Relaxed structures: CdSn3O4

In CdSn3O4, every O atom was replaced by S or Se. Each began in the structure of CdSn3O4, and the atoms and the lattice relaxed within its symmetry.

CdSn3O4 (P4mm), unstable to distortion according to a learned potential, relaxed in rev-vdW-DF2 (VASP):
{"group": "P4mm", "cell": {"a": 5.439, "c": 4.66}, "sites": [["Cd", "1b", 0.5, 0.5, 0.7569], ["O", "4d", 0.244, 0.244, 0.0037], ["Sn", "1a", 0, 0, 0.7555], ["Sn", "2c", 0, 0.5, 0.2364]]}
